Orthorhombic WSnS3Se from first principles

The starting structure is that of SnS2 (Fd-3m), with 1/4 of the S replaced by Se and 1/2 of the Sn replaced by W in one ordered arrangement.

We optimised the atoms and lattice with plane-wave r2SCAN in our DFT code, keeping the symmetry. We then ran the hybrid HSE06 (our DFT code) on the result. For comparison we relaxed it with PBEsol (our DFT code) and the machine-learned potential MACE-MPA-0.

Computing times, on virtual CPUs of a shared AMD EPYC server
Method | k-points | One run
r2SCAN (our DFT code) | 6×6×6 | 2.5 min on 1 CPU
r2SCAN (VASP) | 6×6×6 | not given
PBEsol (our DFT code) | 6×6×6 | 86 s on 1 CPU
mBEEF (VASP) | 6×6×6 | not given
r2SCAN+SOC (our DFT code) | 6×6×6 | 2.5 min on 2 CPUs
HSE06 (our DFT code) | 6×6×6 | 64 s on 12 CPUs
HSE12s (our DFT code) | 6×6×6 | 88 s on 12 CPUs
MACE-MPA-0 | n/a | under 1 s on 1 CPU
One run is the wall time to compute the 12-atom cell from scratch, at fixed geometry with those k-points, plus any analysis of its bands, orbitals and charges, which differs between methods.

The formation energy's elemental references include the S8 molecule. HSE06 tends to make a metal's bands too wide and its moments too large, so a GGA is often nearer to measurement. The density of states is a broadened average over interpolated bands, and can be 20% or more from the value at the Fermi level itself.

Property | r2SCAN | HSE06 | PBEsol | MACE-MPA-0
Formation energy (eV/atom) | −0.510 | n/a | −0.457 | −0.449
Volume per atom (Å³) | 23.38 | n/a | 22.78 | 22.96
Bulk modulus (GPa) | n/a | n/a | 34 | 43
Density of states within 0.4 eV of E_F (states/eV per atom) | 0.31 | 0.22 | 0.39 | n/a
Shear modulus (GPa) | n/a | n/a | 24 | 24
Debye temperature from elasticity (K) | n/a | n/a | 235 | 239
Highest phonon at Γ (cm⁻¹) | n/a | n/a | 394 | 362

It has no band gap in r2SCAN, and the states at the Fermi level are mainly W d and S p. It has none in HSE06 or HSE12s either.

At 0 K, PBEsol finds no imaginary vibration at the zone centre.

The crystal is orthorhombic (Imm2). Its primitive cell in extended XYZ format, in Å:
12
Lattice="-3.8044 3.4789 5.2995 3.8044 -3.4789 5.2995 3.8044 3.4789 -5.2995" pbc="T T T"
S 1.922 3.479 -1.276
S 3.804 1.713 0.987
S 0 1.766 6.287
S 1.883 0 4.024
S 0 5.301 1.546
S 0 1.657 1.546
Se 1.741 3.479 4.053
Se -1.741 3.479 4.053
Sn 1.834 0 6.753
Sn 1.97 3.479 1.453
W 0 1.396 3.836
W 3.804 2.083 -1.464